Relaxed structures: AuMg

One point defect at a time was put into AuMg: Mg vacancy; Mg-on-Au antisite; N interstitial. The perfect cell has 32 atoms. Its lattice was held, and the atoms relaxed.

A neutral Mg vacancy in AuMg (Pm-3m), 32-atom cell, relaxed in PBE (VASP):
{"group": "Fm-3m", "cell": {"a": 13.21}, "sites": [["Au", "32f", 0.1242, 0.1242, 0.1242], ["Au", "32f", 0.1242, 0.1242, 0.3758], ["Mg", "4b", 0, 0, 0.5], ["Mg", "8c", 0.25, 0.25, 0.25], ["Mg", "24d", 0, 0.25, 0.25], ["Mg", "24e", 0, 0, 0.2461]]}

A neutral Mg-on-Au antisite in AuMg (Pm-3m), 32-atom cell, relaxed in PBE (VASP):
{"group": "Fm-3m", "cell": {"a": 13.21}, "sites": [["Au", "4b", 0, 0, 0.5], ["Au", "8c", 0.25, 0.25, 0.25], ["Au", "24d", 0, 0.25, 0.25], ["Au", "24e", 0, 0, 0.238], ["Mg", "4a", 0, 0, 0], ["Mg", "32f", 0.1232, 0.1232, 0.3768], ["Mg", "32f", 0.1299, 0.1299, 0.1299]]}

A neutral N interstitial in AuMg (Pm-3m), 32-atom cell, relaxed in PBE (VASP):
{"group": "I4/mmm", "cell": {"a": 9.341, "c": 13.21}, "sites": [["Au", "4e", 0, 0, 0.1677], ["Au", "4e", 0, 0, 0.3802], ["Au", "8g", 0, 0.5, 0.1159], ["Au", "16m", 0.2494, 0.2494, 0.1256], ["Mg", "8i", 0, 0.2303, 0], ["Mg", "8j", 0, 0.2494, 0.5], ["Mg", "16n", 0, 0.2617, 0.254], ["N", "2a", 0, 0, 0]]}
